Computed properties of FeCoNi4Zn2C2 (I4/mmm)

This crystal was modelled from CoNi2ZnC (P4/mmm) by replacing 50% of the Co by Ru in an ordered pattern, then replacing Ru by Fe.

Structure relaxed by r2SCAN in our DFT code. Relaxed separately: the hybrid HSE06 (our DFT code), PBEsol (our DFT code) and the machine-learned potential PET-OMat-S.

Computing times, on virtual CPUs of a shared AMD EPYC server
Method | k-points | One run
r2SCAN (our DFT code) | 8×8×8 | 63 s on 1 CPU
PBEsol (our DFT code) | 8×8×8 | 46 s on 1 CPU
SCAN (VASP) | 8×8×8 | not given
rMS-RPBEl (VASP) | 8×8×8 | not given
HSE06 (our DFT code) | 8×8×8 | 58 s on 8 CPUs
PET-OMat-S | n/a | under 1 s on 1 CPU
One run is the wall time to compute the 10-atom cell from scratch, at fixed geometry with those k-points, plus any analysis of its bands, orbitals and charges, which differs between methods.

The properties listed below are for a state with no moment on Co, Fe or Ni. The formation energy's elemental references include diamond-cubic C. HSE06 tends to make a metal's bands too wide and its moments too large, so a GGA is often nearer to measurement. The density of states is a broadened average over interpolated bands, and can be 20% or more from the value at the Fermi level itself.

data_FeCoNi4Zn2C2
_symmetry_space_group_name_H-M 'I4/mmm'
_symmetry_Int_Tables_number 139
_cell_length_a 5.301
_cell_length_b 5.301
_cell_length_c 7.314
_cell_angle_alpha 90
_cell_angle_beta 90
_cell_angle_gamma 90
loop_
_atom_site_label
_atom_site_fract_x
_atom_site_fract_y
_atom_site_fract_z
C1 0 0 0.2494
Fe1 0 0 0
Co1 0 0 0.5
Ni1 0.25 0.25 0.25
Zn1 0 0.5 0

At 0 K, PBEsol finds no imaginary vibration at the zone centre.

Formation energy (eV/atom): r2SCAN gives 0.018, HSE06 gives 0.146, PBEsol gives −0.094, PET-OMat-S gives −0.070
Volume per atom (Å³): r2SCAN gives 10.28, HSE06 gives 10.23, PBEsol gives 10.18, PET-OMat-S gives 10.54
Bulk modulus (GPa): r2SCAN gives 226, HSE06 gives 225, PBEsol gives 232, PET-OMat-S gives 205
Density of states at E_F (states/eV per atom): r2SCAN gives 0.50, HSE06 gives 0.24, PBEsol gives 0.54
Shear modulus (GPa): r2SCAN gives 98, HSE06 gives 104, PBEsol gives 100, PET-OMat-S gives 85
Debye temperature from elasticity (K): r2SCAN gives 531, HSE06 gives 545, PBEsol gives 537, PET-OMat-S gives 496

It has no band gap in r2SCAN. It has none in HSE06 either.